Computed properties of BaLaZnNbO6 (P1)

The starting structure is a calculated one from the Alexandria database (agm002175395).

The geometry is from PBEsol (GPAW, 800 eV cutoff). Single-point runs followed with the hybrid HSE06 (VASP) and r2SCAN (VASP). Values from the machine-learned potential MACE-MPA-0 follow a separate relaxation.

Computing times, on virtual CPUs of a shared Intel Xeon server
Method | k-points | One run
PBEsol (GPAW) | 6×6×6 | 23 min on 8 CPUs
r2SCAN (VASP) | 6×6×6 | not given
HSE06 (VASP) | 4×3×3 | not given
HSE06+BSE (VASP) | 6×5×5 | not given
MACE-MPA-0 | n/a | under 1 s on 1 CPU
One run is the wall time to compute the 10-atom cell from scratch, at fixed geometry with those k-points, plus any analysis of its bands, orbitals and charges, which differs between methods. The time of a method with +BSE in its name includes its semilocal bands and screening, but not the run whose gap it borrows.

The crystal is triclinic (P1). Its primitive cell in extended XYZ format, in Å:
10
Lattice="5.6864 -0.0005 0.0007 -2.7916 4.929 0.0113 -2.7947 -1.6378 4.6484" pbc="T T T"
O -1.494 2.5 0.223
O -0.342 1.786 2.466
O -2.588 2.998 4.427
O 1.408 2.186 0.282
O 1.723 -0.392 2.252
O 1.598 3.907 2.279
Zn 0.056 0.014 3.49
Nb 0.059 3.28 1.183
Ba 0.001 0 0.007
La -2.782 1.728 2.277

La has 6 O at 2.43 to 2.54 Å.

At 0 K, MACE-MPA-0 finds no imaginary vibration in a supercell of 80 atoms.

Band gap (eV): PBEsol gives 3.19, HSE06 gives 4.87, r2SCAN gives 3.65
Formation energy (eV/atom): PBEsol gives −2.799, MACE-MPA-0 gives −2.826
Volume per atom (Å³): PBEsol gives 13.04, MACE-MPA-0 gives 13.81
Bulk modulus (GPa): MACE-MPA-0 gives 118

In PBEsol the gap is nearly direct; the valence edge is mainly O p; the conduction edge is mainly Nb d.

A sample of this composition has been made, with a cell that fits Fm-3m (Iwakura et al., 2011).